Monoclinic As4SeS3Br4 from first principles

This crystal was derived from AsSBr (P21/m) by replacing 25% of the S by Se in an ordered pattern.

HSE06+D3: hybrid DFT (VASP), gave the structure
r2SCAN+D3(BJ): meta-GGA DFT (our DFT code), relaxed for itself
PET-OMat-S+D3(BJ): machine-learned potential, relaxed for itself

Computing times, on virtual CPUs of a shared AMD EPYC server
Method | k-points | One run
HSE06+D3 (VASP) | 3×3×3 | not given
r2SCAN+D3(BJ) (our DFT code) | 5×5×5 | 2.5 min on 1 CPU
DD-r2SCANH (VASP) | 3×3×3 | not given
PET-OMat-S+D3(BJ) | n/a | under 1 s on 1 CPU
One run is the wall time to compute the 12-atom cell from scratch, at fixed geometry with those k-points, plus any analysis of its bands, orbitals and charges, which differs between methods. One run of DD-r2SCANH (VASP) leaves out the run for its permittivity. Semilocal runs correct the energies, forces and stresses of HSE06+D3 (VASP) for a coarse k-mesh, and a single run's time leaves them out.

The formation energy's elemental references include the Br2 molecule and the S8 molecule. HSE06+D3 (VASP): In tests on layered crystals, this functional mostly had a layer's own lattice within 1%, but put the layers 2 to 3% too far apart.

Monoclinic, Cm (No. 8), with a = 12.438 Å, b = 7.614 Å, c = 9.339 Å, β = 131.3°
Se 2a (0.7105, 0, 0.930)
S 2a (0.1953, 0, 0.942), 4b (0.0389, 0.238, 0.054)
As 2a (0.1926, 0, 0.182), 2a (0.7731, 0, 0.237), 4b (0.0169, 0.249, 0.794)
Br 2a (0.3167, 0, 0.664), 2a (0.7953, 0, 0.601), 4b (0.4525, 0.270, 0.374)

Band gap (eV): HSE06+D3 gives 2.06, r2SCAN+D3(BJ) gives 1.48
Formation energy (eV/atom): r2SCAN+D3(BJ) gives −0.406, PET-OMat-S+D3(BJ) gives −0.442
Volume per atom (Å³): HSE06+D3 gives 27.67, r2SCAN+D3(BJ) gives 26.35, PET-OMat-S+D3(BJ) gives 25.45
Harmonic-mean electron mass (m_e): r2SCAN+D3(BJ) gives 0.439

In HSE06+D3 the gap is direct in this ordered cell. rVV10 in our DFT code disagrees on the harmonic-mean electron mass, giving 0.258 m_e. BEEF-vdW in the program VASP disagrees on the volume per atom, giving 29.97 Å³.

At 0 K, PET-OMat-S+D3(BJ) finds almost no stiffness against one strain.